Relaxed structures: Pd2Se3

In Pd2Se3, one Se atom in 24 was replaced by S or Te. All runs used one cell of 40 atoms, in which the atoms and the lattice relaxed.

S substituting for Se in Pd2Se3 (R-3c), 1 in 24, relaxed in r2SCAN:
{"group": "C2", "cell": {"a": 13.454, "b": 12.921, "c": 9.366, "beta": 93.4}, "sites": [["Pd", "4c", 0.0957, 0.7481, 0.4049], ["Pd", "4c", 0.097, 0.2497, 0.9023], ["Pd", "4c", 0.0971, 0.7499, 0.9029], ["Pd", "4c", 0.0973, 0.2503, 0.4026], ["Pd", "4c", 0.1474, 0.5033, 0.5939], ["Pd", "4c", 0.1525, 0.5, 0.0965], ["Pd", "4c", 0.1536, 0.9994, 0.0994], ["Pd", "4c", 0.1537, 0.9996, 0.5974], ["S", "2b", 0, 0.6006, 0.5], ["Se", "2a", 0, 0.4023, 0], ["Se", "2a", 0, 0.9028, 0], ["Se", "2b", 0, 0.0968, 0.5], ["Se", "4c", 0.0759, 0.3269, 0.652], ["Se", "4c", 0.0766, 0.8264, 0.6534], ["Se", "4c", 0.0768, 0.6737, 0.1534], ["Se", "4c", 0.0771, 0.1734, 0.1531], ["Se", "4c", 0.1718, 0.4249, 0.3467], ["Se", "4c", 0.1722, 0.5761, 0.8455], ["Se", "4c", 0.1733, 0.0757, 0.8479], ["Se", "4c", 0.177, 0.9217, 0.3493], ["Se", "4c", 0.2495, 0.6526, 0.4999], ["Se", "4c", 0.2498, 0.347, 0.9994]]}

S substituting for Se in Pd2Se3 (R-3c), 1 in 24, relaxed in PBEsol:
{"group": "C2", "cell": {"a": 13.208, "b": 12.889, "c": 9.267, "beta": 92.17}, "sites": [["Pd", "4c", 0.0972, 0.7479, 0.4033], ["Pd", "4c", 0.0986, 0.2496, 0.9006], ["Pd", "4c", 0.0987, 0.75, 0.9012], ["Pd", "4c", 0.099, 0.2504, 0.4008], ["Pd", "4c", 0.1449, 0.5037, 0.5956], ["Pd", "4c", 0.1508, 0.5, 0.0982], ["Pd", "4c", 0.152, 0.9996, 0.5989], ["Pd", "4c", 0.1521, 0.9993, 0.1015], ["S", "2b", 0, 0.6017, 0.5], ["Se", "2a", 0, 0.4015, 0], ["Se", "2a", 0, 0.9022, 0], ["Se", "2b", 0, 0.0977, 0.5], ["Se", "4c", 0.0757, 0.3265, 0.6512], ["Se", "4c", 0.0761, 0.8261, 0.6526], ["Se", "4c", 0.0766, 0.6743, 0.1524], ["Se", "4c", 0.0768, 0.1738, 0.1523], ["Se", "4c", 0.172, 0.4254, 0.3477], ["Se", "4c", 0.1724, 0.5757, 0.8462], ["Se", "4c", 0.1734, 0.0751, 0.8489], ["Se", "4c", 0.1782, 0.9218, 0.3502], ["Se", "4c", 0.2496, 0.6517, 0.5002], ["Se", "4c", 0.2497, 0.3478, 0.9993]]}

Te substituting for Se in Pd2Se3 (R-3c), 1 in 24, relaxed in r2SCAN:
{"group": "C2", "cell": {"a": 13.58, "b": 13.011, "c": 9.35, "beta": 93.11}, "sites": [["Pd", "4c", 0.0968, 0.25, 0.4027], ["Pd", "4c", 0.0976, 0.7502, 0.9026], ["Pd", "4c", 0.0977, 0.2502, 0.9034], ["Pd", "4c", 0.0991, 0.7516, 0.3999], ["Pd", "4c", 0.1515, 0.0008, 0.0945], ["Pd", "4c", 0.1516, 0.0007, 0.5967], ["Pd", "4c", 0.1531, 0.4997, 0.0983], ["Pd", "4c", 0.1588, 0.4965, 0.6021], ["Se", "2a", 0, 0.4029, 0], ["Se", "2a", 0, 0.9025, 0], ["Se", "2b", 0, 0.0981, 0.5], ["Se", "4c", 0.0752, 0.174, 0.1519], ["Se", "4c", 0.0756, 0.6733, 0.1518], ["Se", "4c", 0.0764, 0.8264, 0.6517], ["Se", "4c", 0.0772, 0.3253, 0.6538], ["Se", "4c", 0.1693, 0.9263, 0.3447], ["Se", "4c", 0.1743, 0.077, 0.8464], ["Se", "4c", 0.1757, 0.5768, 0.8502], ["Se", "4c", 0.176, 0.4221, 0.348], ["Se", "4c", 0.2486, 0.1532, 0.4993], ["Se", "4c", 0.2497, 0.8477, 0.9993], ["Te", "2b", 0, 0.5929, 0.5]]}

Te substituting for Se in Pd2Se3 (R-3c), 1 in 24, relaxed in PBEsol:
{"group": "C2", "cell": {"a": 13.326, "b": 12.981, "c": 9.249, "beta": 91.76}, "sites": [["Pd", "4c", 0.0985, 0.2501, 0.4009], ["Pd", "4c", 0.0994, 0.7501, 0.9008], ["Pd", "4c", 0.0996, 0.2501, 0.9017], ["Pd", "4c", 0.101, 0.7516, 0.3982], ["Pd", "4c", 0.1495, 0.0008, 0.0962], ["Pd", "4c", 0.1498, 0.0008, 0.5989], ["Pd", "4c", 0.1511, 0.4997, 0.1], ["Pd", "4c", 0.1578, 0.4963, 0.6038], ["Se", "2a", 0, 0.402, 0], ["Se", "2a", 0, 0.9015, 0], ["Se", "2b", 0, 0.0989, 0.5], ["Se", "4c", 0.0746, 0.1744, 0.1512], ["Se", "4c", 0.0749, 0.6735, 0.1512], ["Se", "4c", 0.076, 0.826, 0.6511], ["Se", "4c", 0.0768, 0.325, 0.653], ["Se", "4c", 0.1688, 0.9269, 0.3458], ["Se", "4c", 0.1751, 0.0768, 0.8472], ["Se", "4c", 0.1764, 0.5765, 0.8509], ["Se", "4c", 0.1766, 0.4224, 0.3485], ["Se", "4c", 0.2485, 0.1526, 0.4995], ["Se", "4c", 0.2497, 0.8485, 0.9993], ["Te", "2b", 0, 0.5931, 0.5]]}
